Relaxed structures: SnGeBi4Te8

In SnGeBi4Te8, every Te atom was replaced by S or Se. Each began in the structure of SnGeBi4Te8, and the atoms and the lattice relaxed within its symmetry.

SnGeBi4S8 (C2/m), relaxed in rev-vdW-DF2 (VASP):
{"group": "C2/m", "cell": {"a": 25.143, "b": 4.016, "c": 6.976, "beta": 95.42}, "sites": [["Bi", "4i", 0.1393, 0.5, 0.2153], ["Bi", "4i", 0.1395, 0, 0.7107], ["Ge", "2d", 0, 0.5, 0.5], ["S", "4i", 0.0628, 0, 0.3657], ["S", "4i", 0.0648, 0.5, 0.8427], ["S", "4i", 0.197, 0, 0.0704], ["S", "4i", 0.1979, 0.5, 0.561], ["Sn", "2a", 0, 0, 0]]}

SnGeBi4Se8 (C2/m), relaxed in rev-vdW-DF2 (VASP):
{"group": "C2/m", "cell": {"a": 26.129, "b": 4.157, "c": 7.214, "beta": 95.36}, "sites": [["Bi", "4i", 0.1389, 0.5, 0.2152], ["Bi", "4i", 0.1398, 0, 0.7116], ["Ge", "2d", 0, 0.5, 0.5], ["Se", "4i", 0.0629, 0, 0.365], ["Se", "4i", 0.065, 0.5, 0.8441], ["Se", "4i", 0.1995, 0, 0.0707], ["Se", "4i", 0.2006, 0.5, 0.563], ["Sn", "2a", 0, 0, 0]]}
